Crystal record: Lu5SbBi4 (I4/m)

Lu5SbBi4 was derived from Y5SbBi4 (I4/m) by replacing Y by Lu.

How was it computed?
Structure relaxed by r2SCAN in the program VASP. Relaxed separately: PBEsol (VASP) and the machine-learned potential MACE-MPA-0.

Computing times, on virtual CPUs of a shared Intel Xeon server
Method | k-points | One run
r2SCAN (VASP) | 6×6×6 | not given
r2SCAN (GPAW) | 6×6×6 | 53 min on 8 CPUs
PBEsol (VASP) | 6×6×6 | not given
HSE06 (VASP) | 6×6×6 | not given
MACE-MPA-0 | n/a | under 1 s on 1 CPU
One run is the wall time to compute the 10-atom cell from scratch, at fixed geometry with those k-points, plus any analysis of its bands, orbitals and charges, which differs between methods. HSE06 (VASP) takes its exact exchange from every second k-point along each axis.

The density of states is a broadened average over interpolated bands, and can be 20% or more from the value at the Fermi level itself.

Where are the atoms?
data_Lu5SbBi4
_symmetry_space_group_name_H-M 'I4/m'
_symmetry_Int_Tables_number 87
_cell_length_a 9.773
_cell_length_b 9.773
_cell_length_c 6.181
_cell_angle_alpha 90
_cell_angle_beta 90
_cell_angle_gamma 90
loop_
_atom_site_label
_atom_site_fract_x
_atom_site_fract_y
_atom_site_fract_z
Lu1 0 0 0
Lu2 0.2039 0.4005 0
Sb1 0 0 0.5
Bi1 0.3006 0.0987 0

What does the calculation predict?
Formation energy (eV/atom): r2SCAN gives −0.988, PBEsol gives −0.809, MACE-MPA-0 gives −0.791
Volume per atom (Å³): r2SCAN gives 29.52, PBEsol gives 28.47, MACE-MPA-0 gives 29.54
Bulk modulus (GPa): MACE-MPA-0 gives 56
Density of states at E_F (states/eV per atom): r2SCAN gives 0.12, PBEsol gives 0.16

It has no band gap in r2SCAN, and the states at the Fermi level are mainly Lu d and Bi p. It has none in HSE06 either.

What is known of its stability?
At 0 K, MACE-MPA-0 finds no imaginary vibration in a supercell of 80 atoms.